Monoclinic TlGaSeTe from first principles

This crystal was modelled from TlGaSeTe (Fmmm; itself made from InGaSe2 by substitution) by rearranging the Se and Te atoms into a pattern of space group Pm.

We optimised the atoms and lattice with plane-wave PBEsol in VASP, keeping the symmetry. We then ran the hybrid PBE0@PBE (GPAW) on the result. For comparison we relaxed it with the machine-learned potential MACE-MPA-0.

Computing times, on virtual CPUs of a shared server
Method | k-points | One run
PBEsol (VASP) | 4×3×3 | not given
PBE0@PBE (GPAW) | 2×2×2 | 3.3 min on 4 CPUs
MACE-MPA-0 | n/a | under 1 s on 1 CPU
One run is the wall time to compute the 16-atom cell from scratch, at fixed geometry with those k-points, plus any analysis of its bands, orbitals and charges, which differs between methods.

Spin-orbit coupling is left out of the properties listed below, though the crystal holds Te and Tl.

Property | Method and value
Band gap (eV) | PBEsol gives 0.24, PBE0@PBE gives 1.31
Formation energy (eV/atom) | PBEsol gives −0.419, MACE-MPA-0 gives −0.480
Volume per atom (Å³) | PBEsol gives 27.52, MACE-MPA-0 gives 30.63

The PBEsol gap is so narrow that the bands may be crossed or inverted.

At 0 K, MACE-MPA-0 finds it unstable, with imaginary vibration at the zone centre (down to 28i cm⁻¹). In PBEsol another ordering, of space group P4/mbm, lies 4 meV/atom lower.

data_TlGaSeTe
_symmetry_space_group_name_H-M 'Pm'
_symmetry_Int_Tables_number 6
_cell_length_a 8.177
_cell_length_b 6.575
_cell_length_c 8.189
_cell_angle_alpha 90
_cell_angle_beta 90.87
_cell_angle_gamma 90
loop_
_atom_site_label
_atom_site_fract_x
_atom_site_fract_y
_atom_site_fract_z
Ga1 0.0069 0.2438 0.0016
Ga2 0.5019 0.2568 0.5004
Se1 0.1658 0 0.8431
Se2 0.6574 0.5 0.3389
Se3 0.8461 0 0.1602
Te1 0.3203 0.5 0.6798
Te2 0.6805 0 0.6756
Se4 0.1611 0.5 0.1595
Te3 0.3241 0 0.324
Te4 0.8272 0.5 0.8253
Tl1 0.9975 0.2521 0.4872
Tl2 0.5023 0.2499 0.0075